Orthorhombic CsCuClBr from first principles

The starting structure is a calculated one, made by putting other elements into a structure from the Materials Project or the Crystallography Open Database and relaxing it with the learned potential PET-OMat.

Our DFT code relaxed the cell in r2SCAN, with our DFT code's soft PAW datasets, plane waves to 500 eV, Gaussian smearing of 0.02 eV. That geometry also served for the hybrid HSE06 (our DFT code). A copy was also relaxed with PBEsol (our DFT code).

Computing times, on virtual CPUs of a shared AMD EPYC server
Method | k-points | One run
r2SCAN (our DFT code) | 7×7×4 | 76 s on 1 CPU
PBEsol (our DFT code) | 7×7×4 | 62 s on 1 CPU
r2SCAN+D4 (our DFT code) | 7×7×4 | 50 s on 1 CPU
HSE06 (our DFT code) | 4×4×2 | 59 s on 1 CPU
DD-RSH-CAM (VASP) | 4×4×2 | not given
One run is the wall time to compute the 8-atom cell from scratch, at fixed geometry with those k-points, plus any analysis of its bands, orbitals and charges, which differs between methods. One run of DD-RSH-CAM (VASP) leaves out the run for its permittivity.

The formation energy's elemental references include the Br2 molecule.

Property | r2SCAN | HSE06 | PBEsol
Band gap (eV) | 1.96 | 3.29 | 1.59
Formation energy (eV/atom) | −1.375 | n/a | −1.204
Volume per atom (Å³) | 30.43 | n/a | 29.03
Mean static permittivity | 6.4 | n/a | 7.0
Bulk modulus (GPa) | n/a | n/a | 23

In r2SCAN the gap is nearly direct; the valence edge is mainly Cu d; the conduction edge is mainly Cs s and Cu s. The hybrid DD-RSH-CAM in the program VASP disagrees on the band gap, giving 5.46 eV. BEEF-vdW in the program VASP disagrees on the volume per atom, giving 32.94 Å³.

At 0 K, r2SCAN finds no imaginary vibration at the zone centre.

The crystal is orthorhombic (Cmcm). Its primitive cell in extended XYZ format, in Å:
8
Lattice="2.1358 -7.6939 0 2.1358 7.6939 0 0 0 7.4061" pbc="T T T"
Cl 0 0 3.703
Cl 0 0 0
Cu 2.136 -6.223 5.555
Cu 2.136 6.223 1.852
Br 2.136 2.704 5.555
Br 2.136 -2.704 1.852
Cs 2.136 -1.987 5.555
Cs 2.136 1.987 1.852